Crystal record: YIrO4 (P21/c)

The starting structure is a calculated one from the Alexandria database (agm005856722).

How was it computed?
Our DFT code relaxed the cell in r2SCAN, with our DFT code's soft PAW datasets, plane waves to 500 eV, Gaussian smearing of 0.1 eV. That geometry also served for the hybrid HSE06 (our DFT code). A copy was also relaxed with PBEsol (our DFT code) and the machine-learned potential SevenNet-0.

Computing times, on virtual CPUs of a shared AMD EPYC server
Method | k-points | One run
r2SCAN (our DFT code) | 4×6×4 | 2.7 min on 1 CPU
r2SCAN (VASP) | 4×6×4 | not given
PBEsol (our DFT code) | 4×6×4 | 1.8 min on 1 CPU
SCAN+rVV10 (VASP) | 4×6×4 | not given
r2SCAN (our DFT code, second run) | 4×6×4 | 1.7 min on 1 CPU
HSE06 (our DFT code) | 4×6×4 | 1.7 min on 8 CPUs
SevenNet-0 | n/a | under 1 s on 1 CPU
One run is the wall time to compute the 24-atom cell from scratch, at fixed geometry with those k-points, plus any analysis of its bands, orbitals and charges, which differs between methods.

HSE06 tends to make a metal's bands too wide and its moments too large, so a GGA is often nearer to measurement. The density of states is a broadened average over interpolated bands, and can be 20% or more from the value at the Fermi level itself.

Where are the atoms?
data_YIrO4
_symmetry_space_group_name_H-M 'P21/c'
_symmetry_Int_Tables_number 14
_cell_length_a 7.548
_cell_length_b 5.302
_cell_length_c 7.321
_cell_angle_alpha 90
_cell_angle_beta 99.04
_cell_angle_gamma 90
loop_
_atom_site_label
_atom_site_fract_x
_atom_site_fract_y
_atom_site_fract_z
O1 0.1126 0.523 0.1753
O2 0.1892 0.0113 0.1203
O3 0.6659 0.3752 0.0535
O4 0.4402 0.4083 0.3094
Y1 0.1501 0.2184 0.3921
Ir1 0.6592 0.2279 0.2981

What does the calculation predict?
Formation energy (eV/atom): r2SCAN gives −2.097, PBEsol gives −1.992, SevenNet-0 gives −1.939
Volume per atom (Å³): r2SCAN gives 12.06, PBEsol gives 11.91, SevenNet-0 gives 12.41
Density of states within 0.4 eV of E_F (states/eV per atom): r2SCAN gives 0.58, HSE06 gives 0.34, PBEsol gives 0.59
Highest phonon at Γ (cm⁻¹): PBEsol gives 710, SevenNet-0 gives 645

It has no band gap in r2SCAN, and the states at the Fermi level are mainly Ir d and O p. It has none in HSE06 either.

What is known of its stability?
At 0 K, PBEsol finds it unstable against strain.